Relaxed structures: InAlN2

Biaxial strain was applied to InAlN2 in the (0001) plane. Positive strain is tensile. Indices refer to the conventional cell of the ordered crystal (R3m). The atoms and the rest of the lattice relaxed, so that the only stress is the imposed one.

InAlN2 (R3m), relaxed in PBEsol (VASP):
{"group": "R3m", "cell": {"a": 3.301, "c": 16.393}, "sites": [["Al", "3a", 0, 0, 0.5008], ["In", "3a", 0, 0, 0.0012], ["N", "3a", 0, 0, 0.1338], ["N", "3a", 0, 0, 0.6143]]}

InAlN2 (R3m), relaxed in revPBE+D3(BJ) (Quantum ESPRESSO):
{"group": "R3m", "cell": {"a": 3.29, "c": 16.398}, "sites": [["Al", "3a", 0, 0, 0.5008], ["In", "3a", 0, 0, 0.0014], ["N", "3a", 0, 0, 0.134], ["N", "3a", 0, 0, 0.6138]]}

InAlN2 (R3m), -1.6% biaxial strain in the (0001) plane, relaxed in PBEsol (VASP):
{"group": "R3m", "cell": {"a": 3.248, "c": 16.529}, "sites": [["Al", "3a", 0, 0, 0.5011], ["In", "3a", 0, 0, 0.0022], ["N", "3a", 0, 0, 0.1333], ["N", "3a", 0, 0, 0.6134]]}

InAlN2 (R3m), -1.6% biaxial strain in the (0001) plane, relaxed in r2SCAN (VASP):
{"group": "R3m", "cell": {"a": 3.249, "c": 16.555}, "sites": [["Al", "3a", 0, 0, 0.4987], ["In", "3a", 0, 0, 0.9979], ["N", "3a", 0, 0, 0.3869], ["N", "3a", 0, 0, 0.8665]]}

InAlN2 (R3m), -0.8% biaxial strain in the (0001) plane, relaxed in PBEsol (VASP):
{"group": "R3m", "cell": {"a": 3.275, "c": 16.461}, "sites": [["Al", "3a", 0, 0, 0.4991], ["In", "3a", 0, 0, 0.9983], ["N", "3a", 0, 0, 0.3862], ["N", "3a", 0, 0, 0.8665]]}

InAlN2 (R3m), -0.8% biaxial strain in the (0001) plane, relaxed in r2SCAN (VASP):
{"group": "R3m", "cell": {"a": 3.275, "c": 16.49}, "sites": [["Al", "3a", 0, 0, 0.5012], ["In", "3a", 0, 0, 0.0016], ["N", "3a", 0, 0, 0.1337], ["N", "3a", 0, 0, 0.6135]]}

InAlN2 (R3m), +0.8% biaxial strain in the (0001) plane, relaxed in PBEsol (VASP):
{"group": "R3m", "cell": {"a": 3.327, "c": 16.326}, "sites": [["Al", "3a", 0, 0, 0.5006], ["In", "3a", 0, 0, 0.0007], ["N", "3a", 0, 0, 0.134], ["N", "3a", 0, 0, 0.6147]]}

InAlN2 (R3m), +0.8% biaxial strain in the (0001) plane, relaxed in r2SCAN (VASP):
{"group": "R3m", "cell": {"a": 3.328, "c": 16.361}, "sites": [["Al", "3a", 0, 0, 0.5009], ["In", "3a", 0, 0, 0.0006], ["N", "3a", 0, 0, 0.1341], ["N", "3a", 0, 0, 0.6144]]}

InAlN2 (R3m), +1.6% biaxial strain in the (0001) plane, relaxed in PBEsol (VASP):
{"group": "R3m", "cell": {"a": 3.354, "c": 16.26}, "sites": [["Al", "3a", 0, 0, 0.5005], ["In", "3a", 0, 0, 0.0002], ["N", "3a", 0, 0, 0.1342], ["N", "3a", 0, 0, 0.6151]]}

InAlN2 (R3m), +1.6% biaxial strain in the (0001) plane, relaxed in revPBE+D3(BJ) (Quantum ESPRESSO):
{"group": "R3m", "cell": {"a": 3.343, "c": 16.267}, "sites": [["Al", "3a", 0, 0, 0.5005], ["In", "3a", 0, 0, 0.0004], ["N", "3a", 0, 0, 0.1344], ["N", "3a", 0, 0, 0.6147]]}

InAlN2 (R3m), +1.6% biaxial strain in the (0001) plane, relaxed in r2SCAN (VASP):
{"group": "R3m", "cell": {"a": 3.355, "c": 16.298}, "sites": [["Al", "3a", 0, 0, 0.5008], ["In", "3a", 0, 0, 0.0002], ["N", "3a", 0, 0, 0.1343], ["N", "3a", 0, 0, 0.6148]]}

InAlN2 (R3m), +1.6% biaxial strain in the (0001) plane, other dimensions held, relaxed in PBEsol (VASP):
{"group": "R3m", "cell": {"a": 3.354, "c": 16.393}, "sites": [["Al", "3a", 0, 0, 0.5007], ["In", "3a", 0, 0, 0.0004], ["N", "3a", 0, 0, 0.134], ["N", "3a", 0, 0, 0.6149]]}

InAlN2 (R3m), +1.6% biaxial strain in the (0001) plane, other dimensions held, relaxed in r2SCAN (VASP):
{"group": "R3m", "cell": {"a": 3.355, "c": 16.426}, "sites": [["Al", "3a", 0, 0, 0.501], ["In", "3a", 0, 0, 0.0003], ["N", "3a", 0, 0, 0.1341], ["N", "3a", 0, 0, 0.6146]]}
